Crystal record: Hf4TiTa5Si6 (P3)

This crystal was modelled from Hf4ZrTa5Si6 (P3; itself made from Ta5Si3 by substitution) by replacing Zr by Ti.

We optimised the atoms and lattice with plane-wave PBEsol in GPAW, keeping the symmetry. For comparison we relaxed it with the machine-learned potential PET-OMAD-S.

Computing times, on virtual CPUs of a shared server
Method | k-points | One run
PBEsol (GPAW) | 5×5×6 | 3.3 min on 6 CPUs
PET-OMAD-S | n/a | under 1 s on 1 CPU
One run is the wall time to compute the 16-atom cell from scratch, at fixed geometry with those k-points, plus any analysis of its bands, orbitals and charges, which differs between methods.

The density of states is a broadened average over interpolated bands, and can be 20% or more from the value at the Fermi level itself. The k-mesh alone can make changes of about 3% in the density of states, so its trend here is hardly resolved.

The crystal is trigonal, P3 (No. 143), with a = 7.634 Å, c = 5.247 Å. Its sites are Si 3d (0.2787, 0.3377, 0.251), 3d (0.0670, 0.3379, 0.747); Ti 1b (1/3, 2/3, 0.998); Hf 3d (0.4233, 0.3322, 0.747), 1a (0, 0, 0.000); Ta 3d (0.4061, 0.0734, 0.255), 1a (0, 0, 0.500), 1b (1/3, 2/3, 0.498).

Formation energy (eV/atom): PBEsol gives −0.684, PET-OMAD-S gives −0.712
Volume per atom (Å³): PBEsol gives 16.55, PET-OMAD-S gives 16.48
Bulk modulus (GPa): PET-OMAD-S gives 166
Density of states within 0.4 eV of E_F (states/eV per atom): PBEsol gives 0.67

It has no band gap in PBEsol, and the states at the Fermi level are mainly Ta d and Hf d.

At 0 K, PET-OMAD-S finds no imaginary vibration in a supercell of 32 atoms.